Relaxed structures: AlBN2

In AlBN2, one N atom in 16 (site 4 of 4) was replaced by C, O or Si. All runs used one cell of 32 atoms, in which the atoms and the lattice relaxed.

C substituting for N (site 4 of 4) in AlBN2 (R3m), 1 in 16, spin-polarized, relaxed in PBE (VASP):
{"group": "R3m", "cell": {"a": 5.746, "c": 28.062}, "sites": [["Al", "3a", 0, 0, 0.2551], ["Al", "3a", 0, 0, 0.4969], ["Al", "9b", 0.0001, 0.5, 0.2554], ["Al", "9b", 0.167, 0.334, 0.8284], ["B", "3a", 0, 0, 0.0027], ["B", "3a", 0, 0, 0.743], ["B", "9b", 0.0007, 0.5003, 0.0027], ["B", "9b", 0.0033, 0.5017, 0.7442], ["C", "3a", 0, 0, 0.4249], ["N", "3a", 0, 0, 0.1888], ["N", "3a", 0, 0, 0.6883], ["N", "3a", 0, 0, 0.9485], ["N", "9b", 0.0002, 0.5001, 0.9482], ["N", "9b", 0.167, 0.334, 0.0215], ["N", "9b", 0.1675, 0.3349, 0.5223], ["N", "9b", 0.168, 0.336, 0.7614]]}

O substituting for N (site 4 of 4) in AlBN2 (R3m), 1 in 16, relaxed in PBE (VASP):
32
Lattice="5.9413 0 0 -2.9706 5.3091 0.023 -2.9706 -1.7266 9.0585" pbc="T T T"
N 4.442 0.825 0.588
N 1.471 0.928 0.558
N -0.062 3.557 0.634
N 3.004 3.557 0.634
Al -1.499 0.947 2.421
Al 1.471 0.86 2.446
Al -3.011 3.553 2.514
Al 0.012 3.553 2.514
N 0.015 1.786 3.133
N 2.927 1.786 3.133
N -1.499 4.405 3.221
N 1.471 4.537 3.204
B -1.499 -0.265 4.598
B 0.127 1.669 4.669
B 2.816 1.669 4.669
B -1.499 4.065 4.651
N -0.226 0.247 5.197
N 3.169 0.247 5.197
N 1.471 2.306 5.239
N -1.499 2.689 5.159
B 0.376 -0.301 6.435
B 2.566 -0.301 6.435
B -4.47 3.138 6.402
B -1.499 2.67 6.635
N -3.118 3.669 7.018
N 0.119 3.669 7.018
N 1.471 0.375 7.162
O -1.499 1.547 7.394
Al 1.471 0.849 8.944
Al -3.006 3.574 8.936
Al 0.007 3.574 8.936
Al -1.499 1 9.049

Si substituting for N (site 4 of 4) in AlBN2 (R3m), 1 in 16, spin-polarized, relaxed in PBE (VASP):
{"group": "R3m", "cell": {"a": 5.816, "c": 28.773}, "sites": [["Al", "3a", 0, 0, 0.4919], ["Al", "3a", 0, 0, 0.7457], ["Al", "9b", 0.0041, 0.502, 0.7433], ["Al", "9b", 0.1669, 0.3339, 0.8378], ["B", "3a", 0, 0, 0.2594], ["B", "3a", 0, 0, 0.9999], ["B", "9b", 0.0018, 0.5009, 0.9987], ["B", "9b", 0.1846, 0.3691, 0.5934], ["N", "3a", 0, 0, 0.0516], ["N", "3a", 0, 0, 0.3127], ["N", "3a", 0, 0, 0.8119], ["N", "9b", 0.0063, 0.5031, 0.5732], ["N", "9b", 0.0133, 0.5066, 0.8075], ["N", "9b", 0.1672, 0.3345, 0.3851], ["N", "9b", 0.1719, 0.3439, 0.6469], ["Si", "3a", 0, 0, 0.5695]]}

Si substituting for N (site 4 of 4) in AlBN2 (R3m), 1 in 16, spin-polarized, relaxed in r2SCAN (VASP):
{"group": "R3m", "cell": {"a": 5.79, "c": 28.587}, "sites": [["Al", "3a", 0, 0, 0.2543], ["Al", "3a", 0, 0, 0.5083], ["Al", "9b", 0.0006, 0.5003, 0.4958], ["Al", "9b", 0.1687, 0.3374, 0.59], ["B", "3a", 0, 0, 0.7408], ["B", "3a", 0, 0, 0.9999], ["B", "9b", 0.035, 0.5175, 0.7401], ["B", "9b", 0.1676, 0.3351, 0.3345], ["N", "3a", 0, 0, 0.1881], ["N", "3a", 0, 0, 0.6873], ["N", "3a", 0, 0, 0.948], ["N", "9b", 0.001, 0.5005, 0.9478], ["N", "9b", 0.0108, 0.5054, 0.6863], ["N", "9b", 0.1696, 0.3392, 0.7605], ["N", "9b", 0.1731, 0.3462, 0.5258], ["Si", "3a", 0, 0, 0.4307]]}
